Relaxed structures: Al3P2As

In Al3P2As, one Al atom in 36 (site 2 of 3) was replaced by Cd, Sn or Pb. All runs used one cell of 72 atoms, in which the atoms and the lattice relaxed.

Pb substituting for Al (site 2 of 3) in Al3P2As (Cmc21), 1 in 36, relaxed in r2SCAN+rVV10 (our DFT code):
72
Lattice="-11.7673 0 0 0 -0.0004 -12.8692 5.8837 -10.1786 -6.4349" pbc="T T T"
P -5.865 -7.86 -16.91
P -1.98 -7.86 -16.91
P 1.961 -7.873 -16.849
Al -0.037 -9.007 -16.19
Al 3.959 -9.007 -16.19
Al -3.922 -8.986 -16.128
Al -5.879 -5.643 -16.067
Al -1.966 -5.643 -16.067
Al 1.961 -5.601 -16.109
As -0.27 -9.179 -13.78
As 4.192 -9.179 -13.78
P 1.961 -5.37 -13.754
As -3.922 -9.047 -13.68
P -5.884 -5.618 -13.666
P -1.961 -5.618 -13.666
P -7.83 -2.268 -13.679
P -3.922 -2.297 -13.688
P -0.015 -2.268 -13.679
Pb 1.961 -7.902 -12.906
Al -3.922 -4.522 -12.856
Al -9.806 -1.186 -12.911
Al -5.874 -1.184 -12.914
Al -1.971 -1.184 -12.914
Al -5.837 -7.835 -12.821
Al -2.008 -7.835 -12.821
Al -7.822 -4.48 -12.848
Al -0.023 -4.48 -12.848
P -7.85 -4.556 -10.451
P -3.922 -4.553 -10.456
P 0.005 -4.556 -10.451
As -5.881 -1.164 -10.474
As -1.964 -1.164 -10.474
As -9.806 -1.14 -10.459
P -5.886 -7.872 -10.448
P -1.959 -7.872 -10.448
P 1.961 -7.878 -10.238
Al -3.922 -8.989 -9.699
Al -0.019 -8.999 -9.647
Al 3.942 -8.999 -9.647
Al -5.883 -5.64 -9.636
Al -1.962 -5.64 -9.636
Al 1.961 -5.624 -9.588
Al -7.846 -2.33 -9.623
Al -3.922 -2.331 -9.62
Al 0.002 -2.33 -9.623
As -3.922 -9.041 -7.253
As -0.011 -9.032 -7.203
As 3.933 -9.032 -7.203
P -5.879 -5.622 -7.241
P -1.966 -5.622 -7.241
P 1.961 -5.635 -7.195
P -7.867 -2.345 -7.245
P -3.922 -2.299 -7.239
P 0.022 -2.345 -7.245
Al -5.919 -1.251 -6.472
Al -1.926 -1.251 -6.472
Al -9.806 -1.2 -6.476
Al 1.961 -7.858 -6.38
Al -5.865 -7.843 -6.41
Al -1.98 -7.843 -6.41
Al -7.844 -4.551 -6.412
Al -0.001 -4.551 -6.412
Al -3.922 -4.531 -6.418
P -7.825 -4.545 -4.025
P -3.922 -4.549 -4.018
P -0.02 -4.545 -4.025
As -9.806 -1.143 -4.027
As -5.884 -1.135 -4.027
As -1.961 -1.135 -4.027
Al -7.843 -2.323 -3.188
Al -3.922 -2.323 -3.195
Al -0.002 -2.323 -3.188

Pb substituting for Al (site 2 of 3) in Al3P2As (Cmc21), 1 in 36, relaxed in HSE06 (VASP):
72
Lattice="-11.7799 0 0 0 -0.0016 -12.8649 5.8899 -10.1915 -6.4338" pbc="T T T"
P -5.871 -7.869 -16.903
P -1.982 -7.869 -16.903
P 1.963 -7.881 -16.847
Al -0.037 -9.016 -16.189
Al 3.963 -9.016 -16.189
Al -3.927 -8.997 -16.127
Al -5.885 -5.651 -16.063
Al -1.968 -5.651 -16.063
Al 1.963 -5.609 -16.105
As -0.265 -9.187 -13.773
As 4.192 -9.187 -13.773
As -3.927 -9.061 -13.676
P -5.89 -5.626 -13.66
P -1.963 -5.626 -13.66
P 1.963 -5.384 -13.747
P -7.838 -2.276 -13.674
P -3.927 -2.304 -13.682
P -0.015 -2.276 -13.674
Pb 1.963 -7.911 -12.903
Al -3.927 -4.529 -12.853
Al -9.817 -1.193 -12.91
Al -5.881 -1.19 -12.913
Al -1.973 -1.19 -12.913
Al -5.842 -7.845 -12.818
Al -2.011 -7.845 -12.818
Al -7.83 -4.488 -12.845
Al -0.023 -4.488 -12.845
P -3.927 -4.56 -10.452
As -5.887 -1.166 -10.469
As -1.966 -1.166 -10.469
As -9.817 -1.143 -10.455
P -5.892 -7.881 -10.444
P -1.961 -7.881 -10.444
P -7.857 -4.562 -10.446
P 0.004 -4.562 -10.446
P 1.963 -7.885 -10.239
Al -3.927 -8.998 -9.699
Al -0.019 -9.008 -9.648
Al 3.945 -9.008 -9.648
Al -5.889 -5.647 -9.634
Al -1.964 -5.647 -9.634
Al 1.963 -5.631 -9.586
Al -7.855 -2.335 -9.62
Al -3.927 -2.336 -9.617
Al 0.001 -2.335 -9.62
As -3.927 -9.052 -7.249
As -0.011 -9.044 -7.202
As 3.937 -9.044 -7.202
P -5.885 -5.629 -7.238
P -1.968 -5.629 -7.238
P 1.963 -5.642 -7.193
P -7.876 -2.35 -7.242
P 0.023 -2.35 -7.242
P -3.927 -2.305 -7.235
Al -5.926 -1.255 -6.473
Al -1.928 -1.255 -6.473
Al -9.817 -1.206 -6.476
Al -5.871 -7.851 -6.408
Al -1.982 -7.851 -6.408
Al 1.963 -7.866 -6.383
Al -7.853 -4.557 -6.411
Al -0.001 -4.557 -6.411
Al -3.927 -4.538 -6.417
P -7.834 -4.551 -4.023
P -3.927 -4.556 -4.016
P -0.02 -4.551 -4.023
As -9.817 -1.144 -4.024
As -5.891 -1.138 -4.024
As -1.962 -1.138 -4.024
Al -7.852 -2.329 -3.187
Al -3.927 -2.328 -3.194
Al -0.001 -2.329 -3.187
